Relaxed structures: Ni2AgCu2In

In Ni2AgCu2In, every Ni atom was replaced by Co, Pd, Pt or Au. Each began in the structure of Ni2AgCu2In, and the atoms and the lattice relaxed within its symmetry.

Pd2AgCu2In (P3m1), held on the lattice of Ni2AgCu2In, relaxed in PBEsol (GPAW):
{"group": "P3m1", "cell": {"a": 4.188, "c": 5.244}, "sites": [["Ag", "1a", 0, 0, 0.1799], ["Cu", "1b", "1/3", "2/3", 0.4852], ["Cu", "1c", "2/3", "1/3", 0.3443], ["In", "1c", "2/3", "1/3", 0.8322], ["Pd", "1a", 0, 0, 0.6609], ["Pd", "1b", "1/3", "2/3", 0.9974]]}
